Relaxed structures: SrMg6Al2

In SrMg6Al2, a fraction x of the Al atoms was replaced by In. Every composition used one cell of 9 atoms with 2 of these sites, and the atoms and the lattice relaxed.

SrMg6Al2 (P4/mmm), relaxed in WC (GPAW):
{"group": "P4/mmm", "cell": {"a": 4.584, "c": 10.301}, "sites": [["Al", "2h", 0.5, 0.5, 0.1256], ["Mg", "1b", 0, 0, 0.5], ["Mg", "1d", 0.5, 0.5, 0.5], ["Mg", "4i", 0, 0.5, 0.2867], ["Sr", "1a", 0, 0, 0]]}

SrMg6Al2 (P4/mmm), relaxed in MS-B86bl (VASP):
{"group": "P4/mmm", "cell": {"a": 4.656, "c": 10.431}, "sites": [["Al", "2h", 0.5, 0.5, 0.1257], ["Mg", "1b", 0, 0, 0.5], ["Mg", "1d", 0.5, 0.5, 0.5], ["Mg", "4i", 0, 0.5, 0.2847], ["Sr", "1a", 0, 0, 0]]}

SrMg6Al2 (P4/mmm), relaxed in HSE06 (VASP):
{"group": "P4/mmm", "cell": {"a": 4.661, "c": 10.12}, "sites": [["Al", "2h", 0.5, 0.5, 0.1296], ["Mg", "1b", 0, 0, 0.5], ["Mg", "1d", 0.5, 0.5, 0.5], ["Mg", "4i", 0, 0.5, 0.2876], ["Sr", "1a", 0, 0, 0]]}

SrMg6Al2 (P4/mmm), relaxed in optB88-vdW (SIESTA):
{"group": "P4/mmm", "cell": {"a": 4.606, "c": 10.388}, "sites": [["Al", "2h", 0.5, 0.5, 0.1263], ["Mg", "1b", 0, 0, 0.5], ["Mg", "1d", 0.5, 0.5, 0.5], ["Mg", "4i", 0, 0.5, 0.2886], ["Sr", "1a", 0, 0, 0]]}

SrMg6AlIn (P4mm), relaxed in PBEsol (VASP):
{"group": "P4mm", "cell": {"a": 4.608, "c": 10.443}, "sites": [["Al", "1b", 0.5, 0.5, 0.8669], ["In", "1b", 0.5, 0.5, 0.124], ["Mg", "1a", 0, 0, 0.5015], ["Mg", "1b", 0.5, 0.5, 0.5037], ["Mg", "2c", 0, 0.5, 0.2934], ["Mg", "2c", 0, 0.5, 0.7115], ["Sr", "1a", 0, 0, 0.994]]}

SrMg6AlIn (P4mm), relaxed in WC (GPAW):
{"group": "P4mm", "cell": {"a": 4.61, "c": 10.439}, "sites": [["Al", "1b", 0.5, 0.5, 0.8671], ["In", "1b", 0.5, 0.5, 0.1243], ["Mg", "1a", 0, 0, 0.5014], ["Mg", "1b", 0.5, 0.5, 0.5036], ["Mg", "2c", 0, 0.5, 0.2932], ["Mg", "2c", 0, 0.5, 0.7115], ["Sr", "1a", 0, 0, 0.9944]]}

SrMg6AlIn (P4mm), relaxed in MS-B86bl (VASP):
{"group": "P4mm", "cell": {"a": 4.687, "c": 10.58}, "sites": [["Al", "1b", 0.5, 0.5, 0.865], ["In", "1b", 0.5, 0.5, 0.1235], ["Mg", "1a", 0, 0, 0.5017], ["Mg", "1b", 0.5, 0.5, 0.5038], ["Mg", "2c", 0, 0.5, 0.2934], ["Mg", "2c", 0, 0.5, 0.713], ["Sr", "1a", 0, 0, 0.9931]]}

SrMg6AlIn (P4mm), relaxed in HSE06 (VASP):
{"group": "P4mm", "cell": {"a": 4.696, "c": 10.269}, "sites": [["Al", "1b", 0.5, 0.5, 0.8616], ["In", "1b", 0.5, 0.5, 0.1277], ["Mg", "1a", 0, 0, 0.5014], ["Mg", "1b", 0.5, 0.5, 0.5039], ["Mg", "2c", 0, 0.5, 0.2952], ["Mg", "2c", 0, 0.5, 0.7104], ["Sr", "1a", 0, 0, 0.9942]]}

SrMg6AlIn (P4mm), relaxed in optB88-vdW (SIESTA):
{"group": "P4mm", "cell": {"a": 4.633, "c": 10.567}, "sites": [["Al", "1b", 0.5, 0.5, 0.8649], ["In", "1b", 0.5, 0.5, 0.1242], ["Mg", "1a", 0, 0, 0.5017], ["Mg", "1b", 0.5, 0.5, 0.5042], ["Mg", "2c", 0, 0.5, 0.2965], ["Mg", "2c", 0, 0.5, 0.7095], ["Sr", "1a", 0, 0, 0.993]]}

SrMg6In2 (P4/mmm), relaxed in PBEsol (VASP):
{"group": "P4/mmm", "cell": {"a": 4.638, "c": 10.608}, "sites": [["In", "2h", 0.5, 0.5, 0.1324], ["Mg", "1b", 0, 0, 0.5], ["Mg", "1d", 0.5, 0.5, 0.5], ["Mg", "4i", 0, 0.5, 0.2958], ["Sr", "1a", 0, 0, 0]]}

SrMg6In2 (P4/mmm), relaxed in WC (GPAW):
{"group": "P4/mmm", "cell": {"a": 4.634, "c": 10.608}, "sites": [["In", "2h", 0.5, 0.5, 0.1324], ["Mg", "1b", 0, 0, 0.5], ["Mg", "1d", 0.5, 0.5, 0.5], ["Mg", "4i", 0, 0.5, 0.2955], ["Sr", "1a", 0, 0, 0]]}

SrMg6In2 (P4/mmm), relaxed in MS-B86bl (VASP):
{"group": "P4/mmm", "cell": {"a": 4.715, "c": 10.749}, "sites": [["In", "2h", 0.5, 0.5, 0.1333], ["Mg", "1b", 0, 0, 0.5], ["Mg", "1d", 0.5, 0.5, 0.5], ["Mg", "4i", 0, 0.5, 0.2963], ["Sr", "1a", 0, 0, 0]]}

SrMg6In2 (P4/mmm), relaxed in HSE06 (VASP):
{"group": "P4/mmm", "cell": {"a": 4.734, "c": 10.421}, "sites": [["In", "2h", 0.5, 0.5, 0.137], ["Mg", "1b", 0, 0, 0.5], ["Mg", "1d", 0.5, 0.5, 0.5], ["Mg", "4i", 0, 0.5, 0.2974], ["Sr", "1a", 0, 0, 0]]}
